Relaxed structures: TaNbCN

In TaNbCN, one C atom in 8 (next to 6 Ta) was replaced by O or P. All runs used one cell of 32 atoms, in which the atoms and the lattice relaxed.

O substituting for C (next to 6 Ta) in TaNbCN (P3m1), 1 in 8, relaxed in PBEsol (VASP):
{"group": "P3m1", "cell": {"a": 6.198, "c": 10.544}, "sites": [["C", "1b", "1/3", "2/3", 0.7488], ["C", "3d", 0.001, 0.5005, 0.5002], ["C", "3d", 0.3307, 0.1653, 0.752], ["N", "1a", 0, 0, 0.9979], ["N", "1c", "2/3", "1/3", 0.2494], ["N", "3d", 0.1652, 0.3304, 0.2512], ["N", "3d", 0.5007, 0.0013, 0.0032], ["Nb", "1b", "1/3", "2/3", 0.1134], ["Nb", "1c", "2/3", "1/3", 0.8869], ["Nb", "3d", 0.1673, 0.3346, 0.8852], ["Nb", "3d", 0.326, 0.163, 0.1138], ["O", "1a", 0, 0, 0.488], ["Ta", "1b", "1/3", "2/3", 0.3838], ["Ta", "1c", "2/3", "1/3", 0.6178], ["Ta", "3d", 0.1717, 0.3434, 0.6199], ["Ta", "3d", 0.3532, 0.1766, 0.3792]]}

P substituting for C (next to 6 Ta) in TaNbCN (P3m1), 1 in 8, relaxed in PBEsol (VASP):
{"group": "P3m1", "cell": {"a": 6.289, "c": 10.551}, "sites": [["C", "1b", "1/3", "2/3", 0.7566], ["C", "3d", 0.0013, 0.5006, 0.5014], ["C", "3d", 0.3348, 0.1674, 0.7546], ["N", "1a", 0, 0, 0.9956], ["N", "1c", "2/3", "1/3", 0.233], ["N", "3d", 0.1694, 0.3389, 0.2465], ["N", "3d", 0.5012, 0.0025, 0.0037], ["Nb", "1b", "1/3", "2/3", 0.1115], ["Nb", "1c", "2/3", "1/3", 0.8896], ["Nb", "3d", 0.1665, 0.333, 0.8889], ["Nb", "3d", 0.3232, 0.1616, 0.1117], ["P", "1a", 0, 0, 0.4886], ["Ta", "1b", "1/3", "2/3", 0.3824], ["Ta", "1c", "2/3", "1/3", 0.6211], ["Ta", "3d", 0.1748, 0.3497, 0.6232], ["Ta", "3d", 0.3708, 0.1854, 0.3772]]}
